Relaxed structures: NaSnP

In NaSnP, every P atom was replaced by N or Sb. Each began in the structure of NaSnP, and the atoms and the lattice relaxed within its symmetry.

NaSnP (P63mc), relaxed in PBE (GPAW):
{"group": "P6_3mc", "cell": {"a": 3.922, "c": 11.753}, "sites": [["Na", "2b", "1/3", "2/3", 0.2767], ["P", "2b", "1/3", "2/3", 0.6136], ["Sn", "2a", 0, 0, 0.0005]]}

NaSnP (P63mc), relaxed in r2SCAN (GPAW):
{"group": "P6_3mc", "cell": {"a": 3.899, "c": 11.633}, "sites": [["Na", "2b", "1/3", "2/3", 0.2778], ["P", "2b", "1/3", "2/3", 0.6128], ["Sn", "2a", 0, 0, 0.0002]]}

NaSnN (P63mc), relaxed in RPBE (SIESTA):
{"group": "P6_3mc", "cell": {"a": 3.43, "c": 11.206}, "sites": [["N", "2b", "1/3", "2/3", 0.6157], ["Na", "2b", "1/3", "2/3", 0.2591], ["Sn", "2a", 0, 0, 0.016]]}

NaSnSb (P63mc), relaxed in PBEsol (VASP):
{"group": "P6_3mc", "cell": {"a": 4.318, "c": 11.522}, "sites": [["Na", "2b", "1/3", "2/3", 0.2937], ["Sb", "2b", "1/3", "2/3", 0.6119], ["Sn", "2a", 0, 0, 0.4852]]}

NaSnSb (P63mc), relaxed in PBE (GPAW):
{"group": "P6_3mc", "cell": {"a": 4.356, "c": 11.873}, "sites": [["Na", "2b", "1/3", "2/3", 0.2929], ["Sb", "2b", "1/3", "2/3", 0.6114], ["Sn", "2a", 0, 0, 0.4865]]}

NaSnSb (P63mc), relaxed in RPBE (SIESTA):
{"group": "P6_3mc", "cell": {"a": 4.442, "c": 12.108}, "sites": [["Na", "2b", "1/3", "2/3", 0.2916], ["Sb", "2b", "1/3", "2/3", 0.6115], ["Sn", "2a", 0, 0, 0.4877]]}
